Relaxed structures: Cr3B4

Hydrostatic pressure was applied to Cr3B4. The atoms and the lattice relaxed at each pressure.

Cr3B4 (Immm), at 4 GPa, relaxed in r2SCAN (VASP):
{"group": "Immm", "cell": {"a": 2.887, "b": 2.916, "c": 12.933}, "sites": [["B", "4i", 0, 0, 0.4336], ["B", "4j", 0, 0.5, 0.3597], ["Cr", "2a", 0, 0, 0], ["Cr", "4j", 0, 0.5, 0.1861]]}

Cr3B4 (Immm), at 4 GPa, relaxed in PBEsol (VASP):
{"group": "Immm", "cell": {"a": 2.868, "b": 2.91, "c": 12.888}, "sites": [["B", "4i", 0, 0, 0.4335], ["B", "4j", 0, 0.5, 0.3595], ["Cr", "2a", 0, 0, 0], ["Cr", "4j", 0, 0.5, 0.1863]]}

Cr3B4 (Immm), at 8 GPa, relaxed in r2SCAN (VASP):
{"group": "Immm", "cell": {"a": 2.874, "b": 2.906, "c": 12.888}, "sites": [["B", "4i", 0, 0, 0.4336], ["B", "4j", 0, 0.5, 0.3597], ["Cr", "2a", 0, 0, 0], ["Cr", "4j", 0, 0.5, 0.1863]]}

Cr3B4 (Immm), at 8 GPa, relaxed in PBEsol (VASP):
{"group": "Immm", "cell": {"a": 2.855, "b": 2.9, "c": 12.842}, "sites": [["B", "4i", 0, 0, 0.4335], ["B", "4j", 0, 0.5, 0.3595], ["Cr", "2a", 0, 0, 0], ["Cr", "4j", 0, 0.5, 0.1865]]}

Cr3B4 (Immm), at 12 GPa, relaxed in r2SCAN (VASP):
{"group": "Immm", "cell": {"a": 2.862, "b": 2.896, "c": 12.844}, "sites": [["B", "4i", 0, 0, 0.4336], ["B", "4j", 0, 0.5, 0.3597], ["Cr", "2a", 0, 0, 0], ["Cr", "4j", 0, 0.5, 0.1865]]}

Cr3B4 (Immm), at 12 GPa, relaxed in PBEsol (VASP):
{"group": "Immm", "cell": {"a": 2.842, "b": 2.89, "c": 12.799}, "sites": [["B", "4i", 0, 0, 0.4336], ["B", "4j", 0, 0.5, 0.3595], ["Cr", "2a", 0, 0, 0], ["Cr", "4j", 0, 0.5, 0.1866]]}
